Relaxed structures: Pd2SnGe

Superlattices of Pd2SnGe and Pd2PbGe were built with (100) interfaces. Each has n planes of Sn and then n of Pb, and n was varied. Indices refer to the conventional cell of the ordered crystal (Pmn21). Each stands free: its atoms and lattice relaxed, so the two kinds of layer share one in-plane lattice. The two pure crystals are given unstrained, in the same structure.

Pd2SnGe (Pmn21), relaxed in LDA (VASP):
{"group": "Pmn2_1", "cell": {"a": 3.583, "b": 6.089, "c": 6.236}, "sites": [["Ge", "2a", 0, 0.936, 0.4181], ["Pd", "2a", 0, 0.2351, 0.6881], ["Pd", "2a", 0, 0.7808, 0.8124], ["Sn", "2a", 0, 0.4442, 0.0814]]}

Pd4SnPbGe2 (Pm), 1 + 1 superlattice, relaxed in LDA (VASP):
{"group": "Pm", "cell": {"a": 6.243, "b": 3.559, "c": 6.267, "beta": 90.0}, "sites": [["Ge", "1a", 0.062, 0, 0.5833], ["Ge", "1b", 0.9361, 0.5, 0.0793], ["Pb", "1b", 0.4481, 0.5, 0.4171], ["Pd", "1a", 0.2095, 0, 0.1801], ["Pd", "1a", 0.7761, 0, 0.3097], ["Pd", "1b", 0.2308, 0.5, 0.8145], ["Pd", "1b", 0.7866, 0.5, 0.6946], ["Sn", "1a", 0.5509, 0, 0.9215]]}

Pd4SnPbGe2 (P21), 2 + 2 superlattice, relaxed in LDA (VASP):
{"group": "P2_1", "cell": {"a": 6.276, "b": 6.233, "c": 7.122, "beta": 90.04}, "sites": [["Ge", "2a", 0.0613, 0.5881, 0.125], ["Ge", "2a", 0.0652, 0.5745, 0.6243], ["Pb", "2a", 0.4491, 0.4175, 0.8772], ["Pd", "2a", 0.2069, 0.1889, 0.1348], ["Pd", "2a", 0.2138, 0.1863, 0.6156], ["Pd", "2a", 0.2245, 0.8177, 0.8683], ["Pd", "2a", 0.2301, 0.8069, 0.3807], ["Sn", "2a", 0.4504, 0.4202, 0.3736]]}
